Relaxed structures: ZrTi2N4

In ZrTi2N4, one N atom in 24 (next to 2 Ti and 2 Zr) was replaced by C or Se. All runs used one cell of 42 atoms, in which the atoms and the lattice relaxed.

C substituting for N (next to 2 Ti and 2 Zr) in ZrTi2N4 (Cmcm), 1 in 24, relaxed in r2SCAN:
{"group": "Amm2", "cell": {"a": 9.983, "b": 8.955, "c": 9.794}, "sites": [["C", "2a", 0, 0, 0.7843], ["N", "2b", 0.5, 0, 0.8757], ["N", "4c", 0.1329, 0, 0.0662], ["N", "4c", 0.2513, 0, 0.3334], ["N", "4c", 0.3707, 0, 0.6003], ["N", "4d", 0, 0.1648, 0.2919], ["N", "4e", 0.5, 0.1665, 0.3761], ["N", "8f", 0.1341, 0.1674, 0.5651], ["N", "8f", 0.2527, 0.1669, 0.8331], ["N", "8f", 0.3679, 0.1662, 0.1015], ["Ti", "4c", 0.1846, 0, 0.7029], ["Ti", "4c", 0.3212, 0, 0.9674], ["Ti", "8f", 0.1794, 0.166, 0.2005], ["Ti", "8f", 0.3189, 0.1674, 0.4642], ["Zr", "2a", 0, 0, 0.4524], ["Zr", "2b", 0.5, 0, 0.221], ["Zr", "4d", 0, 0.1674, 0.9469], ["Zr", "4e", 0.5, 0.1667, 0.7193]]}

C substituting for N (next to 2 Ti and 2 Zr) in ZrTi2N4 (Cmcm), 1 in 24, relaxed in PBEsol:
{"group": "Amm2", "cell": {"a": 9.903, "b": 8.905, "c": 9.729}, "sites": [["C", "2a", 0, 0, 0.782], ["N", "2b", 0.5, 0, 0.8772], ["N", "4c", 0.1317, 0, 0.0658], ["N", "4c", 0.251, 0, 0.3333], ["N", "4c", 0.3719, 0, 0.6005], ["N", "4d", 0, 0.1653, 0.2905], ["N", "4e", 0.5, 0.1662, 0.3778], ["N", "8f", 0.1329, 0.1672, 0.5652], ["N", "8f", 0.253, 0.1669, 0.8331], ["N", "8f", 0.369, 0.1663, 0.1017], ["Ti", "4c", 0.186, 0, 0.702], ["Ti", "4c", 0.3208, 0, 0.967], ["Ti", "8f", 0.1797, 0.1659, 0.2009], ["Ti", "8f", 0.3188, 0.1677, 0.4641], ["Zr", "2a", 0, 0, 0.4525], ["Zr", "2b", 0.5, 0, 0.2202], ["Zr", "4d", 0, 0.1674, 0.9476], ["Zr", "4e", 0.5, 0.1669, 0.7193]]}

Se substituting for N (next to 2 Ti and 2 Zr) in ZrTi2N4 (Cmcm), 1 in 24, relaxed in r2SCAN:
{"group": "Amm2", "cell": {"a": 10.256, "b": 8.955, "c": 9.847}, "sites": [["N", "2b", 0.5, 0, 0.8782], ["N", "4c", 0.1341, 0, 0.072], ["N", "4c", 0.2525, 0, 0.332], ["N", "4c", 0.3771, 0, 0.5944], ["N", "4d", 0, 0.1689, 0.2964], ["N", "4e", 0.5, 0.1632, 0.374], ["N", "8f", 0.1408, 0.1671, 0.5639], ["N", "8f", 0.2689, 0.1663, 0.8272], ["N", "8f", 0.3693, 0.1652, 0.1002], ["Se", "2a", 0, 0, 0.7795], ["Ti", "4c", 0.2163, 0, 0.6885], ["Ti", "4c", 0.3251, 0, 0.9637], ["Ti", "8f", 0.1852, 0.1638, 0.2075], ["Ti", "8f", 0.3258, 0.173, 0.4603], ["Zr", "2a", 0, 0, 0.4506], ["Zr", "2b", 0.5, 0, 0.2126], ["Zr", "4d", 0, 0.1761, 0.9796], ["Zr", "4e", 0.5, 0.1684, 0.7207]]}

Se substituting for N (next to 2 Ti and 2 Zr) in ZrTi2N4 (Cmcm), 1 in 24, relaxed in PBEsol:
{"group": "Amm2", "cell": {"a": 10.171, "b": 8.903, "c": 9.781}, "sites": [["N", "2b", 0.5, 0, 0.8793], ["N", "4c", 0.1331, 0, 0.0717], ["N", "4c", 0.2525, 0, 0.3325], ["N", "4c", 0.3789, 0, 0.5934], ["N", "4d", 0, 0.1695, 0.2952], ["N", "4e", 0.5, 0.1633, 0.3752], ["N", "8f", 0.1398, 0.167, 0.5641], ["N", "8f", 0.2685, 0.1659, 0.827], ["N", "8f", 0.3701, 0.1653, 0.1005], ["Se", "2a", 0, 0, 0.7763], ["Ti", "4c", 0.2173, 0, 0.6897], ["Ti", "4c", 0.3249, 0, 0.9644], ["Ti", "8f", 0.1849, 0.1644, 0.2071], ["Ti", "8f", 0.3253, 0.1721, 0.4606], ["Zr", "2a", 0, 0, 0.452], ["Zr", "2b", 0.5, 0, 0.2132], ["Zr", "4d", 0, 0.1756, 0.9783], ["Zr", "4e", 0.5, 0.1685, 0.7206]]}
